Computed properties of Ta2FeIr2CoAl2 (P-4m2)

This crystal was derived from Ti2FeIr2CoAl2 (P-4m2) by replacing Ti by Ta.

Method
PBEsol: plane-wave DFT (our DFT code), gave the structure
MACE-MPA-0: machine-learned potential, relaxed for itself
r2SCAN: meta-GGA DFT (VASP), at the PBEsol geometry
MVS: meta-GGA DFT (VASP), at the PBEsol geometry

Computing times, on virtual CPUs of a shared Intel Xeon server
Method | k-points | One run
PBEsol (our DFT code) | 10×10×7 | 2.5 min on 2 CPUs
r2SCAN (VASP) | 10×10×7 | not given
MVS (VASP) | 10×10×7 | not given
HSE06 (our DFT code) | 8×8×6 | 2.4 min on 12 CPUs
MACE-MPA-0 | n/a | under 1 s on 1 CPU
PBEsol+DMFT (w2dynamics) | 10×10×8 | not given
One run is the wall time to compute the 8-atom cell from scratch, at fixed geometry with those k-points, plus any analysis of its bands, orbitals and charges, which differs between methods. DMFT's k-points and times are for primitive cells, which can have fewer atoms, and one run covers its bands and all the iterations of its loop.

MVS is the meta-GGA “made very simple”, a forerunner of SCAN. The density of states is a broadened average over interpolated bands, and can be 20% or more from the value at the Fermi level itself. Bulk Ta2FeIr2CoAl2 was computed with parallel spins. At its relaxed geometry under PBEsol, the lower of two antiparallel starts ends within 15 meV per magnetic atom, so the true order is left open.

Properties
Property | Method and value
Formation energy (eV/atom) | PBEsol gives −0.569, MACE-MPA-0 gives −0.597
Spin moment per atom (μB) | PBEsol gives 0.37, r2SCAN gives 0.37, MVS gives 0.38
Volume per atom (Å³) | PBEsol gives 14.02, MACE-MPA-0 gives 14.17
Bulk modulus (GPa) | MACE-MPA-0 gives 220
Density of states at E_F (states/eV per atom) | PBEsol gives 0.51, r2SCAN gives 0.33, MVS gives 0.41

It has no band gap in PBEsol, and the states at the Fermi level are mainly Ta d, Co d and Fe d. The hybrid HSE06 in our DFT code disagrees on the spin moment per atom, giving 0.62 μB. Dynamical mean-field theory (PBEsol+DMFT in w2dynamics; U = 7.3 eV and J = 0.88 eV on Co d; U = 6.6 eV and J = 0.82 eV on Fe d) describes the paramagnet at 600 K. Such results depend on U and J. The paramagnet is a bad metal, in which d electrons of Co scatter too strongly to form quasiparticles, so it has no mass enhancement. It has unscreened d moments of up to 1.3 μB.

Stability
At 0 K, MACE-MPA-0 finds it unstable, with imaginary vibration in a supercell of 64 atoms (down to 31i cm⁻¹).

Structure
The crystal is tetragonal (P-4m2). Its primitive cell in extended XYZ format, in Å:
8
Lattice="4.2991 0 0 0 4.2991 0 0 0 6.0672" pbc="T T T"
Al 0 2.15 4.546
Al 2.15 0 1.521
Ta 0 2.15 1.5
Ta 2.15 0 4.567
Fe 0 0 0
Co 2.15 2.15 3.034
Ir 2.15 2.15 0
Ir 0 0 3.034